Tetragonal TiRh5Ga4 from first principles

The starting structure is a calculated one from the Alexandria database (agm003638490).

How was it computed?
Structure relaxed by r2SCAN in our DFT code. Also run on that structure: the hybrid HSE06 (our DFT code). Relaxed separately: PBEsol (our DFT code).

Computing times, on virtual CPUs of a shared AMD EPYC server
Method | k-points | One run
r2SCAN (our DFT code) | 11×11×2 | 59 s on 1 CPU
r2SCAN (VASP) | 11×11×2 | not given
PBEsol (our DFT code) | 11×11×2 | 40 s on 1 CPU
r2SCAN+SOC (our DFT code) | 11×11×2 | 63 s on 2 CPUs
HSE06 (our DFT code) | 10×10×2 | 59 s on 6 CPUs
HSE12s (our DFT code) | 10×10×2 | 54 s on 6 CPUs
One run is the wall time to compute the 10-atom cell from scratch, at fixed geometry with those k-points, plus any analysis of its bands, orbitals and charges, which differs between methods.

HSE06 tends to make a metal's bands too wide and its moments too large, so a GGA is often nearer to measurement. The density of states is a broadened average over interpolated bands, and can be 20% or more from the value at the Fermi level itself.

Where are the atoms?
The crystal is tetragonal (P4/mmm). Its primitive cell in JSON:
{"lattice_angstrom": [[2.9518, 0.0, 0.0], [0.0, 2.9518, 0.0], [0.0, 0.0, 15.8119]], "species": ["Ti", "Ga", "Ga", "Ga", "Ga", "Rh", "Rh", "Rh", "Rh", "Rh"], "fractional": [[0.0, 0.0, 0.0], [0.0, 0.0, 0.2065], [0.0, 0.0, 0.7935], [0.0, 0.0, 0.4027], [0.0, 0.0, 0.5973], [0.5, 0.5, 0.5], [0.5, 0.5, 0.1095], [0.5, 0.5, 0.8905], [0.5, 0.5, 0.3073], [0.5, 0.5, 0.6927]]}

What does the calculation predict?
Property | Method and value
Formation energy (eV/atom) | r2SCAN gives −0.764, PBEsol gives −0.735
Volume per atom (Å³) | r2SCAN gives 13.78, PBEsol gives 13.63
Bulk modulus (GPa) | PBEsol gives 212
Density of states at E_F (states/eV per atom) | r2SCAN gives 0.39, HSE06 gives 0.22, PBEsol gives 0.44
Shear modulus (GPa) | PBEsol gives 80
Debye temperature from elasticity (K) | PBEsol gives 390

It has no band gap in r2SCAN, and the states at the Fermi level are mainly Rh d and Ti d. It has none in HSE06 or HSE12s either.

What is known of its stability?
At 0 K, PBEsol finds no imaginary vibration at the zone centre.